Relaxed structures: SnGe

In SnGe, every Sn atom was replaced by Si, Ti or Ga. Each began in the structure of SnGe, and the atoms and the lattice relaxed within its symmetry.

SnGe (P63/mmc), relaxed in AM05 (Quantum ESPRESSO) (doubtful: it relaxed to a cell whose proportions differ from the given one's by over 8%):
{"group": "P6_3/mmc", "cell": {"a": 3.846, "c": 7.303}, "sites": [["Ge", "2c", "1/3", "2/3", 0.25], ["Sn", "2a", 0, 0, 0]]}

SnGe (P63/mmc), relaxed in PBEsol (CP2K) (doubtful: it relaxed to a cell whose proportions differ from the given one's by over 8%):
{"group": "P6_3/mmc", "cell": {"a": 3.939, "c": 7.448}, "sites": [["Ge", "2c", "1/3", "2/3", 0.25], ["Sn", "2a", 0, 0, 0]]}

SiGe (P63/mmc), unstable to distortion according to a learned potential, relaxed in AM05 (Quantum ESPRESSO):
{"group": "P6_3/mmc", "cell": {"a": 3.718, "c": 5.839}, "sites": [["Ge", "2c", "1/3", "2/3", 0.25], ["Si", "2a", 0, 0, 0]]}

SiGe (P63/mmc), unstable to distortion according to a learned potential, relaxed in PBEsol (CP2K):
{"group": "P6_3/mmc", "cell": {"a": 3.771, "c": 5.907}, "sites": [["Ge", "2c", "1/3", "2/3", 0.25], ["Si", "2a", 0, 0, 0]]}

TiGe (P63/mmc), relaxed in PBE (VASP):
{"group": "P6_3/mmc", "cell": {"a": 3.598, "c": 6.451}, "sites": [["Ge", "2c", "1/3", "2/3", 0.25], ["Ti", "2a", 0, 0, 0]]}

TiGe (P63/mmc), relaxed in AM05 (Quantum ESPRESSO):
{"group": "P6_3/mmc", "cell": {"a": 3.525, "c": 6.435}, "sites": [["Ge", "2c", "1/3", "2/3", 0.25], ["Ti", "2a", 0, 0, 0]]}

TiGe (P63/mmc), relaxed in PBEsol (CP2K):
{"group": "P6_3/mmc", "cell": {"a": 3.56, "c": 6.456}, "sites": [["Ge", "2c", "1/3", "2/3", 0.25], ["Ti", "2a", 0, 0, 0]]}

GaGe (P63/mmc), unstable to distortion according to a learned potential, relaxed in PBE (VASP):
{"group": "P6_3/mmc", "cell": {"a": 4.049, "c": 5.728}, "sites": [["Ga", "2a", 0, 0, 0], ["Ge", "2c", "1/3", "2/3", 0.25]]}

GaGe (P63/mmc), unstable to distortion according to a learned potential, relaxed in AM05 (Quantum ESPRESSO):
{"group": "P6_3/mmc", "cell": {"a": 3.956, "c": 5.646}, "sites": [["Ga", "2a", 0, 0, 0], ["Ge", "2c", "1/3", "2/3", 0.25]]}

GaGe (P63/mmc), unstable to distortion according to a learned potential, relaxed in r2SCAN (GPAW):
{"group": "P6_3/mmc", "cell": {"a": 3.98, "c": 5.669}, "sites": [["Ga", "2a", 0, 0, 0], ["Ge", "2c", "1/3", "2/3", 0.25]]}

GaGe (P63/mmc), unstable to distortion according to a learned potential, relaxed in PBEsol (CP2K):
{"group": "P6_3/mmc", "cell": {"a": 3.993, "c": 5.737}, "sites": [["Ga", "2a", 0, 0, 0], ["Ge", "2c", "1/3", "2/3", 0.25]]}

GaGe (P63/mmc), held on the lattice of SnGe, relaxed in PBE (VASP):
{"group": "P6_3/mmc", "cell": {"a": 4.1, "c": 6.903}, "sites": [["Ga", "2a", 0, 0, 0], ["Ge", "2c", "1/3", "2/3", 0.25]]}

GaGe (P63/mmc), held on the lattice of SnGe, relaxed in AM05 (Quantum ESPRESSO) (doubtful: it relaxed to a cell whose proportions differ from the given one's by over 8%):
{"group": "P6_3/mmc", "cell": {"a": 3.846, "c": 7.304}, "sites": [["Ga", "2a", 0, 0, 0], ["Ge", "2c", "1/3", "2/3", 0.25]]}

GaGe (P63/mmc), held on the lattice of SnGe, relaxed in r2SCAN (GPAW):
{"group": "P6_3/mmc", "cell": {"a": 4.003, "c": 6.923}, "sites": [["Ga", "2a", 0, 0, 0], ["Ge", "2c", "1/3", "2/3", 0.25]]}

GaGe (P63/mmc), held on the lattice of SnGe, relaxed in PBEsol (CP2K) (doubtful: it relaxed to a cell whose proportions differ from the given one's by over 8%):
{"group": "P6_3/mmc", "cell": {"a": 3.939, "c": 7.449}, "sites": [["Ga", "2a", 0, 0, 0], ["Ge", "2c", "1/3", "2/3", 0.25]]}
